Relaxed structures: NbW

The crystal structure of NbW was changed from Cmmm to CuPt type or CsCl type. The composition was held, and the atoms and the lattice relaxed within each structure's symmetry.

NbW (R-3m), unstable to distortion according to a learned potential, relaxed in PBEsol:
{"group": "R-3m", "cell": {"a": 2.785, "c": 15.165}, "sites": [["Nb", "3a", 0, 0, 0], ["W", "3b", 0, 0, 0.5]]}
